Relaxed structures: MgCdSe2

In MgCdSe2, every Se atom was replaced by S or Te. Each began in the structure of MgCdSe2, and the atoms and the lattice relaxed within its symmetry.

MgCdSe2 (P-4m2), relaxed in AM05 (Quantum ESPRESSO):
{"group": "P-4m2", "cell": {"a": 4.28, "c": 5.998}, "sites": [["Cd", "1a", 0, 0, 0], ["Mg", "1c", 0.5, 0.5, 0.5], ["Se", "2g", 0, 0.5, 0.7409]]}

MgCdSe2 (P-4m2), relaxed in PBEsol+D3(BJ) (SIESTA):
{"group": "P-4m2", "cell": {"a": 4.256, "c": 5.945}, "sites": [["Cd", "1a", 0, 0, 0], ["Mg", "1c", 0.5, 0.5, 0.5], ["Se", "2g", 0, 0.5, 0.7403]]}

MgCdTe2 (P-4m2), relaxed in HSE06 (our DFT code):
{"group": "P-4m2", "cell": {"a": 4.612, "c": 6.493}, "sites": [["Cd", "1a", 0, 0, 0], ["Mg", "1c", 0.5, 0.5, 0.5], ["Te", "2g", 0, 0.5, 0.7443]]}

MgCdTe2 (P-4m2), relaxed in AM05 (Quantum ESPRESSO):
{"group": "P-4m2", "cell": {"a": 4.604, "c": 6.478}, "sites": [["Cd", "1a", 0, 0, 0], ["Mg", "1c", 0.5, 0.5, 0.5], ["Te", "2g", 0, 0.5, 0.746]]}

MgCdTe2 (P-4m2), relaxed in PBEsol+D3(BJ) (SIESTA):
{"group": "P-4m2", "cell": {"a": 4.554, "c": 6.393}, "sites": [["Cd", "1a", 0, 0, 0], ["Mg", "1c", 0.5, 0.5, 0.5], ["Te", "2g", 0, 0.5, 0.7455]]}

MgCdS2 (P-4m2), held on the lattice of MgCdSe2, relaxed in HSE06 (our DFT code):
{"group": "P-4m2", "cell": {"a": 4.285, "c": 6.021}, "sites": [["Cd", "1a", 0, 0, 0], ["Mg", "1c", 0.5, 0.5, 0.5], ["S", "2g", 0, 0.5, 0.7391]]}

MgCdS2 (P-4m2), held on the lattice of MgCdSe2, relaxed in PBEsol (GPAW):
{"group": "P-4m2", "cell": {"a": 4.259, "c": 5.962}, "sites": [["Cd", "1a", 0, 0, 0], ["Mg", "1c", 0.5, 0.5, 0.5], ["S", "2g", 0, 0.5, 0.742]]}

MgCdS2 (P-4m2), held on the lattice of MgCdSe2, relaxed in r2SCAN (our DFT code):
{"group": "P-4m2", "cell": {"a": 4.278, "c": 6.013}, "sites": [["Cd", "1a", 0, 0, 0], ["Mg", "1c", 0.5, 0.5, 0.5], ["S", "2g", 0, 0.5, 0.7389]]}

MgCdS2 (P-4m2), held on the lattice of MgCdSe2, relaxed in PBEsol+D3(BJ) (SIESTA):
{"group": "P-4m2", "cell": {"a": 4.255, "c": 5.946}, "sites": [["Cd", "1a", 0, 0, 0], ["Mg", "1c", 0.5, 0.5, 0.5], ["S", "2g", 0, 0.5, 0.7418]]}
